Relaxed structures: SnGeSb2Te5

One point defect at a time was put into SnGeSb2Te5: Sn vacancy; Sb vacancy (site 1 of 2). The perfect cell has 36 atoms. Its lattice was held, and the atoms relaxed.

A neutral Sn vacancy in SnGeSb2Te5 (Cm), 36-atom cell, relaxed in r2SCAN:
35
Lattice="-6.9238 -6.181 -6.7949 6.9238 -6.181 6.7949 -7.0559 6.181 6.9433" pbc="T T T"
Sb -5.543 -3.098 -2.861
Te -5.476 -6.181 -2.617
Te -2.638 -9.535 -1.27
Te -2.638 -2.827 -1.27
Ge -0.239 -9.214 0.032
Te -7.037 -3.111 0.047
Ge -0.239 -3.148 0.032
Sn -11.28 0 1.271
Te -4.162 -6.181 1.419
Sn -4.494 -3.135 1.392
Te -4.151 0 1.484
Sb -1.123 -6.181 2.643
Te -1.285 -9.27 2.693
Te -1.285 -3.092 2.693
Te -8.296 0 2.854
Sb -8.437 -3.053 3.058
Sb -1.304 0 3.062
Sb -5.702 -6.181 3.947
Sb 1.381 -3.083 3.933
Sb -5.579 0 3.943
Te -5.606 -3.087 4.238
Te -5.606 3.087 4.238
Te 1.324 -6.181 4.254
Te -2.679 0 5.534
Te -2.805 -6.181 5.591
Ge -0.316 -6.181 6.74
Te -0.113 -3.07 6.842
Te -6.964 -6.181 6.904
Ge -0.292 0 6.891
Te -6.912 0 7.076
Sn 2.43 -3.046 8.187
Te -4.184 -3.204 8.37
Te -4.184 3.204 8.37
Te -1.454 0 9.498
Sb -1.513 -3.128 9.853

A neutral Sn vacancy in SnGeSb2Te5 (Cm), 36-atom cell, relaxed in PBE:
35
Lattice="-6.9355 -6.2161 -6.8216 6.9355 -6.2161 6.8216 -7.0841 6.2161 6.9872" pbc="T T T"
Sb -5.521 -3.113 -2.861
Te -5.49 -6.216 -2.612
Te -2.657 -9.685 -1.292
Te -2.657 -2.747 -1.292
Ge -0.222 -9.249 0.036
Ge -0.222 -3.183 0.036
Te -7.076 -3.127 0.057
Sn -11.312 0 1.307
Te -4.191 -6.216 1.438
Sn -4.487 -3.148 1.389
Te -4.173 0 1.499
Te -1.297 -9.318 2.707
Sb -1.139 -6.216 2.685
Te -1.297 -3.114 2.707
Te -8.326 0 2.872
Sb -8.449 -3.077 3.055
Sb -1.313 0 3.054
Sb -5.721 -6.216 4.007
Sb 1.415 -3.103 3.961
Sb -5.567 0 4.018
Te 1.32 -6.216 4.3
Te -5.645 -3.103 4.277
Te -5.645 3.103 4.277
Te -2.702 0 5.546
Te -2.83 -6.216 5.597
Ge -0.327 -6.216 6.815
Te -7.011 -6.216 6.94
Te -0.141 -3.089 6.879
Ge -0.261 0 6.935
Te -6.938 0 7.113
Sn 2.449 -3.068 8.21
Te -4.235 -3.206 8.397
Te -4.235 3.206 8.397
Te -1.472 0 9.537
Sb -1.514 -3.139 9.877

A neutral Sb vacancy (site 1 of 2) in SnGeSb2Te5 (Cm), 36-atom cell, relaxed in r2SCAN:
35
Lattice="-6.9238 -6.181 -6.7949 6.9238 -6.181 6.7949 -7.0559 6.181 6.9433" pbc="T T T"
Sb -5.672 -3.179 -2.878
Te -5.24 -6.181 -2.628
Te -2.601 -9.484 -1.307
Te -2.601 -2.878 -1.307
Te -6.999 -3.07 -0.034
Ge -0.246 -9.283 0.074
Ge -0.246 -3.079 0.074
Ge -6.856 0 0.219
Te -4.116 -6.181 1.412
Sn -4.483 -3.151 1.4
Te -4.276 0 1.403
Sn -11.354 0 1.558
Te -1.343 -9.286 2.627
Te -1.343 -3.076 2.627
Te -8.229 0 2.734
Sb -1.405 -6.181 2.856
Sb -8.425 -3.122 3.06
Sb 1.252 -3.002 3.917
Te 1.397 -6.181 4.128
Sb -5.552 0 4.072
Te -5.603 -3.09 4.183
Te -5.603 3.09 4.183
Sb -5.38 -6.181 4.263
Te -2.739 -6.181 5.477
Te -2.921 0 5.746
Te -0.075 -3.111 6.761
Te -6.917 -6.181 6.881
Te -7.069 0 6.857
Ge -0.44 0 6.859
Sn 2.44 -3.03 8.195
Sn -4.468 0 8.215
Te -4.212 -3.069 8.317
Te -4.212 3.069 8.317
Te -1.445 0 9.429
Sb -1.502 -3.059 9.855

A neutral Sb vacancy (site 1 of 2) in SnGeSb2Te5 (Cm), 36-atom cell, relaxed in PBE:
35
Lattice="-6.9355 -6.2161 -6.8216 6.9355 -6.2161 6.8216 -7.0841 6.2161 6.9872" pbc="T T T"
Sb -5.643 -3.196 -2.854
Te -5.143 -6.216 -2.573
Te -2.625 -9.728 -1.313
Te -2.625 -2.704 -1.313
Te -7.033 -3.093 -0.028
Ge -0.233 -9.327 0.094
Ge -0.233 -3.105 0.094
Ge -6.907 0 0.192
Te -4.156 -6.216 1.446
Sn -4.484 -3.166 1.4
Te -4.291 0 1.424
Sn -11.39 0 1.567
Te -1.345 -9.327 2.665
Te -1.345 -3.105 2.665
Te -8.286 0 2.761
Sb -1.382 -6.216 2.888
Sb -8.459 -3.144 3.082
Sb 1.292 -3.02 3.968
Sb -5.571 0 4.091
Te 1.371 -6.216 4.193
Te -5.646 -3.103 4.222
Te -5.646 3.103 4.222
Sb -5.424 -6.216 4.263
Te -2.758 -6.216 5.532
Te -2.945 0 5.739
Te -0.098 -3.123 6.793
Ge -0.396 0 6.806
Te -6.975 -6.216 6.927
Te -7.146 0 6.9
Sn 2.451 -3.05 8.222
Sn -4.494 0 8.241
Te -4.257 -3.096 8.356
Te -4.257 3.096 8.356
Te -1.393 0 9.417
Sb -1.523 -3.072 9.904
